Relaxed structures: IrCu8

A uniaxial stress strained IrCu8 along [110]. Positive strain is tensile. Indices refer to the conventional cell of the ordered crystal (I4/mmm). On the cubic axes of the simpler crystal in which Cu and Ir aren't told apart, [110] is of the type <100>. The atoms and the rest of the lattice relaxed, so that the only stress is the imposed one.

IrCu8 (I4/mmm), relaxed in BEEF-vdW (VASP):
{"group": "I4/mmm", "cell": {"a": 7.791, "c": 3.735}, "sites": [["Cu", "8h", 0.1686, 0.1686, 0.5], ["Cu", "8i", 0, 0.3355, 0], ["Ir", "2a", 0, 0, 0]]}

IrCu8 (I4/mmm), relaxed in r2SCAN+rVV10 (our DFT code):
{"group": "I4/mmm", "cell": {"a": 7.599, "c": 3.639}, "sites": [["Cu", "8h", 0.1696, 0.1696, 0.5], ["Cu", "8i", 0, 0.3364, 0], ["Ir", "2a", 0, 0, 0]]}

IrCu8 (I4/mmm), relaxed in HSE06 (our DFT code):
{"group": "I4/mmm", "cell": {"a": 7.718, "c": 3.69}, "sites": [["Cu", "8h", 0.1683, 0.1683, 0.5], ["Cu", "8i", 0, 0.3349, 0], ["Ir", "2a", 0, 0, 0]]}

IrCu8 (I4/mmm), relaxed in LDA (SIESTA):
{"group": "I4/mmm", "cell": {"a": 7.524, "c": 3.588}, "sites": [["Cu", "8h", 0.1697, 0.1697, 0.5], ["Cu", "8i", 0, 0.3363, 0], ["Ir", "2a", 0, 0, 0]]}

IrCu8 (I4/mmm), -1.5% uniaxial strain along [110], relaxed in r2SCAN (our DFT code):
{"group": "Fmmm", "cell": {"a": 3.676, "b": 10.625, "c": 10.873}, "sites": [["Cu", "8h", 0, 0.1697, 0.5], ["Cu", "8i", 0, 0, 0.3312], ["Cu", "16m", 0, 0.1681, 0.1683], ["Ir", "4a", 0, 0, 0]]}

IrCu8 (I4/mmm), -1.5% uniaxial strain along [110], relaxed in PBEsol (our DFT code):
{"group": "Fmmm", "cell": {"a": 3.656, "b": 10.594, "c": 10.839}, "sites": [["Cu", "8h", 0, 0.1696, 0.5], ["Cu", "8i", 0, 0, 0.3312], ["Cu", "16m", 0, 0.1681, 0.1683], ["Ir", "4a", 0, 0, 0]]}

IrCu8 (I4/mmm), -1.5% uniaxial strain along [110], relaxed in HSE06 (our DFT code):
{"group": "Fmmm", "cell": {"a": 3.714, "b": 10.751, "c": 10.988}, "sites": [["Cu", "8h", 0, 0.1687, 0.5], ["Cu", "8i", 0, 0, 0.3322], ["Cu", "16m", 0, 0.1675, 0.1676], ["Ir", "4a", 0, 0, 0]]}

IrCu8 (I4/mmm), -0.75% uniaxial strain along [110], relaxed in r2SCAN (our DFT code):
{"group": "Fmmm", "cell": {"a": 3.666, "b": 10.706, "c": 10.829}, "sites": [["Cu", "8h", 0, 0.1695, 0.5], ["Cu", "8i", 0, 0, 0.3309], ["Cu", "16m", 0, 0.1681, 0.1682], ["Ir", "4a", 0, 0, 0]]}

IrCu8 (I4/mmm), -0.75% uniaxial strain along [110], relaxed in PBEsol (our DFT code):
{"group": "Fmmm", "cell": {"a": 3.646, "b": 10.674, "c": 10.797}, "sites": [["Cu", "8h", 0, 0.1695, 0.5], ["Cu", "8i", 0, 0, 0.3309], ["Cu", "16m", 0, 0.1681, 0.1682], ["Ir", "4a", 0, 0, 0]]}

IrCu8 (I4/mmm), -0.75% uniaxial strain along [110], relaxed in HSE06 (our DFT code):
{"group": "Fmmm", "cell": {"a": 3.702, "b": 10.833, "c": 10.951}, "sites": [["Cu", "8h", 0, 0.1685, 0.5], ["Cu", "8i", 0, 0, 0.332], ["Cu", "16m", 0, 0.1675, 0.1675], ["Ir", "4a", 0, 0, 0]]}

IrCu8 (I4/mmm), +0.75% uniaxial strain along [110], relaxed in r2SCAN (our DFT code):
{"group": "Fmmm", "cell": {"a": 3.647, "b": 10.745, "c": 10.868}, "sites": [["Cu", "8h", 0, 0.1696, 0.5], ["Cu", "8i", 0, 0, 0.3308], ["Cu", "16m", 0, 0.1681, 0.1681], ["Ir", "4a", 0, 0, 0]]}

IrCu8 (I4/mmm), +0.75% uniaxial strain along [110], relaxed in PBEsol (our DFT code):
{"group": "Fmmm", "cell": {"a": 3.627, "b": 10.714, "c": 10.836}, "sites": [["Cu", "8h", 0, 0.1695, 0.5], ["Cu", "8i", 0, 0, 0.3309], ["Cu", "16m", 0, 0.168, 0.1681], ["Ir", "4a", 0, 0, 0]]}

IrCu8 (I4/mmm), +0.75% uniaxial strain along [110], relaxed in HSE06 (our DFT code):
{"group": "Fmmm", "cell": {"a": 3.678, "b": 10.881, "c": 10.996}, "sites": [["Cu", "8h", 0, 0.1686, 0.5], ["Cu", "8i", 0, 0, 0.3318], ["Cu", "16m", 0, 0.1674, 0.1674], ["Ir", "4a", 0, 0, 0]]}

IrCu8 (I4/mmm), +1.5% uniaxial strain along [110], relaxed in r2SCAN (our DFT code):
{"group": "Fmmm", "cell": {"a": 3.638, "b": 10.704, "c": 10.949}, "sites": [["Cu", "8h", 0, 0.1698, 0.5], ["Cu", "8i", 0, 0, 0.331], ["Cu", "16m", 0, 0.168, 0.1681], ["Ir", "4a", 0, 0, 0]]}

IrCu8 (I4/mmm), +1.5% uniaxial strain along [110], relaxed in PBEsol (our DFT code):
{"group": "Fmmm", "cell": {"a": 3.618, "b": 10.674, "c": 10.916}, "sites": [["Cu", "8h", 0, 0.1698, 0.5], ["Cu", "8i", 0, 0, 0.331], ["Cu", "16m", 0, 0.1679, 0.1681], ["Ir", "4a", 0, 0, 0]]}

IrCu8 (I4/mmm), +1.5% uniaxial strain along [110], relaxed in BEEF-vdW (VASP):
{"group": "Fmmm", "cell": {"a": 3.714, "b": 10.94, "c": 11.184}, "sites": [["Cu", "8h", 0, 0.1691, 0.5], ["Cu", "8i", 0, 0, 0.3317], ["Cu", "16m", 0, 0.1676, 0.1677], ["Ir", "4a", 0, 0, 0]]}

IrCu8 (I4/mmm), +1.5% uniaxial strain along [110], relaxed in r2SCAN+rVV10 (our DFT code):
{"group": "Fmmm", "cell": {"a": 3.62, "b": 10.664, "c": 10.907}, "sites": [["Cu", "8h", 0, 0.17, 0.5], ["Cu", "8i", 0, 0, 0.3307], ["Cu", "16m", 0, 0.1681, 0.1682], ["Ir", "4a", 0, 0, 0]]}

IrCu8 (I4/mmm), +1.5% uniaxial strain along [110], relaxed in HSE06 (our DFT code):
{"group": "Fmmm", "cell": {"a": 3.667, "b": 10.849, "c": 11.078}, "sites": [["Cu", "8h", 0, 0.1688, 0.5], ["Cu", "8i", 0, 0, 0.332], ["Cu", "16m", 0, 0.1673, 0.1674], ["Ir", "4a", 0, 0, 0]]}

IrCu8 (I4/mmm), +1.5% uniaxial strain along [110], relaxed in LDA (SIESTA):
{"group": "Fmmm", "cell": {"a": 3.571, "b": 10.56, "c": 10.8}, "sites": [["Cu", "8h", 0, 0.1701, 0.5], ["Cu", "8i", 0, 0, 0.3306], ["Cu", "16m", 0, 0.168, 0.1682], ["Ir", "4a", 0, 0, 0]]}

IrCu8 (I4/mmm), +1.5% uniaxial strain along [110], other dimensions held, relaxed in r2SCAN (our DFT code):
{"group": "Fmmm", "cell": {"a": 3.656, "b": 10.787, "c": 10.949}, "sites": [["Cu", "8h", 0, 0.1694, 0.5], ["Cu", "8i", 0, 0, 0.3311], ["Cu", "16m", 0, 0.1679, 0.168], ["Ir", "4a", 0, 0, 0]]}

IrCu8 (I4/mmm), +1.5% uniaxial strain along [110], other dimensions held, relaxed in PBEsol (our DFT code):
{"group": "Fmmm", "cell": {"a": 3.636, "b": 10.755, "c": 10.916}, "sites": [["Cu", "8h", 0, 0.1694, 0.5], ["Cu", "8i", 0, 0, 0.3311], ["Cu", "16m", 0, 0.1679, 0.168], ["Ir", "4a", 0, 0, 0]]}

IrCu8 (I4/mmm), +1.5% uniaxial strain along [110], other dimensions held, relaxed in HSE06 (our DFT code):
{"group": "Fmmm", "cell": {"a": 3.69, "b": 10.915, "c": 11.078}, "sites": [["Cu", "8h", 0, 0.1684, 0.5], ["Cu", "8i", 0, 0, 0.3322], ["Cu", "16m", 0, 0.1672, 0.1673], ["Ir", "4a", 0, 0, 0]]}
